Relaxed structures: Ca2ZrS2Se2

Hydrostatic pressure was applied to Ca2ZrS2Se2. The atoms and the lattice relaxed at each pressure.

Ca2ZrS2Se2 (I4/mmm), at 1 GPa, relaxed in r2SCAN (VASP):
{"group": "I4/mmm", "cell": {"a": 4.882, "c": 15.021}, "sites": [["Ca", "4e", 0, 0, 0.3641], ["S", "4c", 0, 0.5, 0], ["Se", "4e", 0, 0, 0.1766], ["Zr", "2a", 0, 0, 0]]}

Ca2ZrS2Se2 (I4/mmm), at 1 GPa, relaxed in PBEsol (GPAW):
{"group": "I4/mmm", "cell": {"a": 4.838, "c": 14.785}, "sites": [["Ca", "4e", 0, 0, 0.3664], ["S", "4c", 0, 0.5, 0], ["Se", "4e", 0, 0, 0.178], ["Zr", "2a", 0, 0, 0]]}

Ca2ZrS2Se2 (I4/mmm), at 2 GPa, relaxed in r2SCAN (VASP):
{"group": "I4/mmm", "cell": {"a": 4.86, "c": 14.934}, "sites": [["Ca", "4e", 0, 0, 0.3647], ["S", "4c", 0, 0.5, 0], ["Se", "4e", 0, 0, 0.1771], ["Zr", "2a", 0, 0, 0]]}

Ca2ZrS2Se2 (I4/mmm), at 2 GPa, relaxed in PBEsol (GPAW):
{"group": "I4/mmm", "cell": {"a": 4.816, "c": 14.702}, "sites": [["Ca", "4e", 0, 0, 0.3669], ["S", "4c", 0, 0.5, 0], ["Se", "4e", 0, 0, 0.1785], ["Zr", "2a", 0, 0, 0]]}

Ca2ZrS2Se2 (I4/mmm), at 3 GPa, relaxed in r2SCAN (VASP):
{"group": "I4/mmm", "cell": {"a": 4.839, "c": 14.852}, "sites": [["Ca", "4e", 0, 0, 0.3652], ["S", "4c", 0, 0.5, 0], ["Se", "4e", 0, 0, 0.1776], ["Zr", "2a", 0, 0, 0]]}

Ca2ZrS2Se2 (I4/mmm), at 3 GPa, relaxed in PBEsol (GPAW):
{"group": "I4/mmm", "cell": {"a": 4.795, "c": 14.625}, "sites": [["Ca", "4e", 0, 0, 0.3673], ["S", "4c", 0, 0.5, 0], ["Se", "4e", 0, 0, 0.1789], ["Zr", "2a", 0, 0, 0]]}
